Magnetic moments of Li2AgVF6 (P21/c)

The starting structure is that of Na2LiAlF6 (P21/c), with Al replaced by V, Li replaced by Ag, and Na replaced by Li.

VASP relaxed the atoms and the lattice in PBE+U, with PBE PAW potentials (Li_sv, F, V_pv, Ag), a 520 eV cutoff, Gaussian smearing of 0.05 eV, U = 3.25 eV on V d and 5×4×3 k-points along the computed cell's own vectors. r2SCAN was run once at that geometry, with no U, from the same starting spins. The spins are collinear and spin–orbit coupling is left out, so no moment has an orbital part. An atom's moment is the part within a sphere round it, so the atoms' moments needn't add up to the cell's. In a test, such moments on V to Ni lay typically 0.2 to 0.4 μB from measured ordered moments. In a test, a search of spin orders like the one below ended with antiparallel spins for three in four known antiferromagnets, and with parallel ones for seven in eight ferromagnets.

Computing times, on virtual CPUs of a shared Intel Xeon server
Method | k-points | Work | Runs | Total CPU time
PBE+U (VASP) | 5×4×3 | 1 cell of 20 atoms, relaxed | 4 | 14 h
r2SCAN (VASP) | 5×4×3 | 1 cell of 20 atoms, fixed geometry | 1 | 2.3 h
A total includes any relaxation, mostly from another method's geometry, and further runs for band edges, spin states, other properties or references, whose cells and meshes can differ.

The atoms moved far, or the cell changed much in shape, as it relaxed. So its bonds may not be those of the starting structure. The PBE+U formation energy is against the pure elements, each relaxed by the same method but with no U on V. It includes the fitted corrections of Wang et al. (2021) that the Materials Project uses: −0.462 eV for each F and −1.700 eV for each V. In a test on known compounds, such values lay typically 0.05 eV per atom from measured enthalpies, and over 0.18 in one case of ten. It doesn't show whether the crystal is stable against other compounds.

The crystal is monoclinic (P21/c). Its 20-atom cell in POSCAR format:
Li2AgVF6
1.0
5.5206 0 -0.1612
0 5.3097 0
-5.736 0 8.6752
Li F V Ag
4 12 2 2
Direct
0.722 0.9991 0.7679
0.278 0.0009 0.2321
0.722 0.5009 0.2679
0.278 0.4991 0.7321
0.446 0.1551 0.8047
0.446 0.3449 0.3047
0.554 0.8449 0.1953
0.554 0.6551 0.6953
0.1097 0.1306 0.9346
0.697 0.1919 0.6111
0.8903 0.8694 0.0654
0.1097 0.3694 0.4346
0.8903 0.6306 0.5654
0.303 0.8081 0.3889
0.697 0.3081 0.1111
0.303 0.6919 0.8889
0.5 0 0
0.5 0.5 0.5
0 0 0.5
0 0.5 0

Spin moments in μB, in the same order of atoms:
PBE+U: 0.00 0.00 0.00 0.00 0.00 0.00 0.00 0.00 0.00 0.00 0.00 0.00 0.00 0.00 0.00 0.00 1.90 1.90 0.00 0.00
r2SCAN: 0.00 0.00 0.00 0.00 0.01 0.01 0.01 0.01 0.00 0.00 0.00 0.00 0.00 0.00 0.00 0.00 1.86 1.86 0.00 0.00

Property | Method and value
Net spin moment of the 20-atom cell | PBE+U gives 4.00 μB, r2SCAN gives 4.00 μB
Formation energy | PBE+U gives −2.812 eV/atom
Volume | PBE+U gives 12.47 Å³ per atom

In PBE+U the state given has parallel spins, and a gap at the computed k-points. Its spins started with sizes of 3 μB on V. The crystal was first relaxed from a start with parallel spins, and one other pattern of signs was then tried at that geometry. The first state is the one given. The other had antiparallel spins that cancel, and lay within 1 meV per atom of V of it, above or below. So small a difference leaves the true order open. The relaxation kept the symmetry of the atoms and their starting spins. Any distortions of under 0.02 Å were then averaged out.